Relaxed structures: CaAg2AlS4

In CaAg2AlS4, every Ag atom was replaced by Li, Cu or Au. Each began in the structure of CaAg2AlS4, and the atoms and the lattice relaxed within its symmetry.

CaLi2AlS4 (I-42m), relaxed in PBEsol:
{"group": "I-42m", "cell": {"a": 6.475, "c": 7.195}, "sites": [["Al", "2b", 0, 0, 0.5], ["Ca", "2a", 0, 0, 0], ["Li", "4d", 0, 0.5, 0.25], ["S", "8i", 0.2083, 0.2083, 0.3358]]}

CaAu2AlS4 (I-42m), unstable to distortion according to a learned potential, relaxed in PBEsol:
{"group": "I-42m", "cell": {"a": 6.755, "c": 6.987}, "sites": [["Al", "2b", 0, 0, 0.5], ["Au", "4d", 0, 0.5, 0.25], ["Ca", "2a", 0, 0, 0], ["S", "8i", 0.1926, 0.1926, 0.308]]}

CaCu2AlS4 (I-42m), held on the lattice of CaAg2AlS4, relaxed in r2SCAN:
{"group": "I-42m", "cell": {"a": 6.843, "c": 7.123}, "sites": [["Al", "2b", 0, 0, 0.5], ["Ca", "2a", 0, 0, 0], ["Cu", "4d", 0, 0.5, 0.25], ["S", "8i", 0.1929, 0.1929, 0.3113]]}

CaCu2AlS4 (I-42m), held on the lattice of CaAg2AlS4, relaxed in PBEsol:
{"group": "I-42m", "cell": {"a": 6.761, "c": 7.033}, "sites": [["Al", "2b", 0, 0, 0.5], ["Ca", "2a", 0, 0, 0], ["Cu", "4d", 0, 0.5, 0.25], ["S", "8i", 0.1961, 0.1961, 0.3088]]}
